Relaxed structures: Y6FeSn2

Films of Y6FeSn2 with (10-10) faces were cut to different thicknesses. Each has the bulk's composition, and bare surfaces. Indices refer to the conventional cell of the ordered crystal (P-62m). The in-plane lattice was held at the bulk's, and all atoms relaxed.

The (10-10) surface of Y6FeSn2 (P-62m), 7.0 Å film, spin-polarized, relaxed in PBEsol:
9
Lattice="8.033 0 0 0 4.2321 0 0 0 18.6286" pbc="T T F"
Y 5.852 0 6.71
Sn 7.989 2.116 7.04
Y 2.977 2.116 7.655
Y 0.703 0 9.314
Fe 4.005 0 9.314
Y 5.838 2.116 9.314
Y 2.977 2.116 10.973
Sn 7.989 2.116 11.588
Y 5.852 0 11.918

The (10-10) surface of Y6FeSn2 (P-62m), 13.9 Å film, spin-polarized, relaxed in PBEsol:
18
Lattice="8.033 0 0 0 4.2321 0 0 0 25.5855" pbc="T T F"
Y 5.862 0 6.737
Sn 8.002 2.116 7.089
Y 3.024 2.116 7.542
Fe 3.993 0 9.15
Y 0.721 0 9.337
Y 5.87 2.116 9.349
Y 3.051 2.116 10.866
Sn 8.008 2.116 11.663
Y 5.65 0 12.199
Y 1.634 0 13.387
Sn 3.992 2.116 13.922
Y 7.067 2.116 14.72
Y 4.738 0 16.249
Y 1.854 2.116 16.237
Fe 8.01 0 16.436
Y 7.041 2.116 18.044
Sn 3.985 2.116 18.496
Y 1.845 0 18.849

The (10-10) surface of Y6FeSn2 (P-62m), 20.9 Å film, spin-polarized, relaxed in PBEsol:
27
Lattice="8.033 0 0 0 4.2321 0 0 0 32.5425" pbc="T T F"
Y 5.873 0 6.743
Sn 8.013 2.116 7.087
Y 3.036 2.116 7.55
Fe 4.004 0 9.165
Y 0.744 0 9.328
Y 5.882 2.116 9.355
Y 3.052 2.116 10.885
Sn 8.027 2.116 11.646
Y 5.64 0 12.184
Y 1.621 0 13.447
Sn 3.99 2.116 13.938
Y 7.065 2.116 14.635
Y 4.745 0 16.271
Fe 8.014 0 16.271
Y 1.879 2.116 16.271
Y 7.065 2.116 17.907
Sn 3.99 2.116 18.605
Y 1.621 0 19.096
Y 5.64 0 20.359
Sn 8.027 2.116 20.897
Y 3.052 2.116 21.658
Y 0.744 0 23.215
Y 5.882 2.116 23.187
Fe 4.004 0 23.377
Y 3.036 2.116 24.992
Sn 8.013 2.116 25.455
Y 5.873 0 25.8
